Relaxed structures: ZnIn2SSe3

In ZnIn2SSe3, a fraction x of the In atoms was replaced by Sc. Every composition used one cell of 7 atoms with 2 of these sites, and the atoms and the lattice relaxed.

ZnScInSSe3 (P1), relaxed in PBEsol:
7
Lattice="5.6114 -0.0434 0.0102 0.0295 5.7232 0.0256 2.7872 2.8048 5.6657" pbc="T T T"
Zn 5.642 5.681 0.05
Se 1.535 1.213 1.493
Se 4.153 4.409 1.535
In 5.665 2.79 2.875
S 7.152 4.173 4.313
Se 4.068 7.002 4.251
Sc 5.688 5.588 5.654

ZnSc2SSe3 (P1), relaxed in PBEsol:
7
Lattice="5.5323 -0.0328 0.0226 0.0391 5.7041 0.0485 2.766 2.8235 5.8361" pbc="T T T"
Zn 5.571 5.66 0.084
Se 1.456 1.264 1.52
Se 4.132 4.343 1.582
Sc 5.624 2.829 2.999
Se 4.085 7.044 4.4
S 7.029 4.159 4.476
Sc 5.628 5.597 5.849

ZnSc2SSe3 (P1), relaxed in r2SCAN:
7
Lattice="5.6487 -0.0198 0.0106 0.0536 5.7561 0.0353 2.818 2.8419 5.9004" pbc="T T T"
Zn 5.704 5.727 0.055
Se 1.456 1.308 1.508
Se 4.276 4.36 1.544
Sc 5.736 2.855 3.025
S 7.138 4.179 4.537
Se 4.214 7.134 4.457
Sc 5.736 5.645 5.913
